Computed properties of Ru7Pt (P4/mmm)

This crystal was modelled from Ru7Ni (P4/mmm; itself made from Fe3Co by substitution) by replacing Ni by Pt.

How was it computed?
VASP relaxed the cell in LDA, with PBE PAW potentials (Ru_pv, Pt), a 500 eV cutoff, Gaussian smearing of 0.1 eV. That geometry also served for all-electron WC (FLEUR). A copy was also relaxed with the machine-learned potential PET-OMat-S.

Computing times, on virtual CPUs of a shared server
Method | k-points | One run
LDA (VASP) | 9×9×7 | not given
WC (FLEUR) | 9×9×7 | 37 min on 4 CPUs
PET-OMat-S | n/a | under 1 s on 1 CPU
One run is the wall time to compute the 8-atom cell from scratch, at fixed geometry with those k-points, plus any analysis of its bands, orbitals and charges, which differs between methods.

A machine-learned potential finds that this structure, once disturbed, distorts and gains at least 462 meV per atom. The density of states is a broadened average over interpolated bands, and can be 20% or more from the value at the Fermi level itself. Bulk Ru7Pt was computed with parallel spins. At its relaxed geometry under LDA, one antiparallel start ends within 15 meV per magnetic atom, so the true order is left open.

Where are the atoms?
The crystal is tetragonal, P4/mmm (No. 123), with a = 4.539 Å, c = 5.350 Å. Its sites are Pt 1b (0, 0, 1/2); Ru 1c (1/2, 1/2, 0), 4i (0, 1/2, 0.247), 1a (0, 0, 0), 1d (1/2, 1/2, 1/2).

What does the calculation predict?
Formation energy (eV/atom): LDA gives 0.522, PET-OMat-S gives 0.474
Spin moment per atom (μB): LDA gives 0.23, WC gives 0.00
Volume per atom (Å³): LDA gives 13.78, PET-OMat-S gives 14.48
Density of states at E_F (states/eV per atom): LDA gives 1.76, WC gives 1.99

It has no band gap in LDA, and the states at the Fermi level are mainly Ru d.

What is known of its stability?
At 0 K, PET-OMat-S finds it unstable against strain. In LDA it is unstable against its elements.